Relaxed structures: Sc2ZnSiO6

One point defect at a time was put into Sc2ZnSiO6: Si vacancy; Zn vacancy; Si-on-Zn antisite. The perfect cell has 40 atoms. Its lattice was held, and the atoms relaxed.

A neutral Si vacancy in Sc2ZnSiO6 (P21/c), 40-atom cell, spin-polarized, relaxed in PBEsol (VASP):
39
Lattice="-4.9403 5.2837 0.0385 -4.9403 -5.2837 0.0385 -0.0574 0 7.3179" pbc="T T T"
Zn -4.94 -2.642 0.039
Si -2.47 0 0.019
Zn -4.94 2.642 0.039
O -3.955 -0.884 0.423
O -4.027 4.257 0.355
O -3.394 -3.573 0.451
O -3.289 1.519 0.53
Sc -4.727 -4.895 1.675
Sc -7.58 -2.119 1.719
O -1.83 -0.284 1.674
Sc -4.894 0.402 1.81
Sc -2.628 -2.252 1.851
O -6.789 -0.259 1.981
O -5.683 -2.955 2.07
O -5.661 2.343 2.09
O -4.159 4.152 3.047
O -3.585 -3.614 3.136
O -4.124 -1.175 3.067
O -3.543 1.712 3.172
Si -4.969 -2.642 3.697
Zn -7.439 0 3.717
Zn -2.499 0 3.678
Si -4.969 2.642 3.697
O -6.395 3.572 4.222
O -5.814 -4.109 4.328
O -6.353 -1.669 4.259
O -5.779 1.132 4.348
O -4.255 -2.329 5.324
O -4.277 2.94 5.305
O -8.09 0.259 5.453
Sc -2.37 2.252 5.505
Sc -5.044 4.881 5.585
Sc -5.211 -0.388 5.72
O -3.167 0.284 5.682
Sc -7.298 2.119 5.715
O -1.709 -1.519 6.826
O -6.544 -1.71 6.944
O -1.042 0.884 6.933
O -5.911 1.027 7.04

A neutral Zn vacancy in Sc2ZnSiO6 (P21/c), 40-atom cell, relaxed in PBEsol (VASP):
39
Lattice="-4.9403 5.2837 0.0385 -4.9403 -5.2837 0.0385 -0.0574 0 7.3179" pbc="T T T"
Si -2.47 0 0.019
Zn -4.94 2.642 0.039
Si -7.41 0 0.058
O -8.889 -0.912 0.432
O -3.917 -0.874 0.387
O -8.219 1.475 0.52
O -3.29 1.571 0.5
Sc -4.86 -4.763 1.652
Sc -2.753 -2.261 1.692
O -1.861 -0.288 1.696
O -6.789 -0.294 1.755
Sc -4.831 0.382 1.777
Sc -7.559 -2.254 1.853
O -5.71 2.342 2.082
O -5.71 -2.94 2.157
O -4.13 -1.168 3.02
O -4.127 4.124 3.042
O -3.578 -3.625 3.118
O -3.589 1.654 3.138
Si -4.969 -2.642 3.697
Zn -7.439 0 3.717
Zn -2.499 0 3.678
Si -4.969 2.642 3.697
O -6.36 -1.659 4.277
O -6.35 3.63 4.257
O -5.808 -4.115 4.375
O -5.811 1.16 4.353
O -4.228 -2.343 5.238
O -4.229 2.941 5.313
Sc -7.319 2.254 5.58
Sc -5.107 4.901 5.618
Sc -5.078 -0.521 5.743
O -8.09 0.294 5.678
O -3.137 0.288 5.661
Sc -2.245 2.261 5.664
O -1.708 -1.571 6.857
O -6.659 -1.475 6.913
O -5.99 0.912 7.001
O -1.08 0.874 6.969

A neutral Si-on-Zn antisite in Sc2ZnSiO6 (P21/c), 40-atom cell, spin-polarized, relaxed in PBEsol (VASP):
40
Lattice="-4.9403 5.2837 0.0385 -4.9403 -5.2837 0.0385 -0.0574 0 7.3179" pbc="T T T"
Si -4.94 -2.642 0.039
Si -2.47 0 0.019
Zn -4.94 2.642 0.039
Si -7.41 0 0.058
O -3.466 -3.621 0.482
O -4.016 -1.099 0.465
O -8.821 -0.926 0.488
O -3.334 1.423 0.603
O -1.854 -0.296 1.641
O -6.847 -0.211 1.7
O -5.497 -2.864 1.798
Sc -4.841 -4.924 1.858
Sc -7.559 -2.25 1.914
Sc -2.584 -2.25 1.94
Sc -4.846 0.382 1.883
O -5.577 2.355 2.027
O -4.136 4.164 3.17
O -3.516 -3.519 3.337
O -4.166 -1.126 3.283
O -3.513 1.72 3.296
Si -4.969 -2.642 3.697
Zn -7.439 0 3.717
Zn -2.499 0 3.678
Si -4.969 2.642 3.697
O -5.772 -4.158 4.112
O -6.422 -1.765 4.058
O -6.425 3.564 4.099
O -5.802 1.12 4.225
Sc -2.414 2.25 5.417
O -4.361 2.928 5.368
Sc -5.097 -0.36 5.536
Sc -7.319 2.25 5.52
Sc -5.092 4.902 5.512
O -4.441 -2.42 5.597
O -8.032 0.211 5.734
O -3.144 0.296 5.715
O -1.664 -1.423 6.753
O -5.922 -4.184 6.93
O -6.472 -1.663 6.913
O -6.057 0.926 6.946
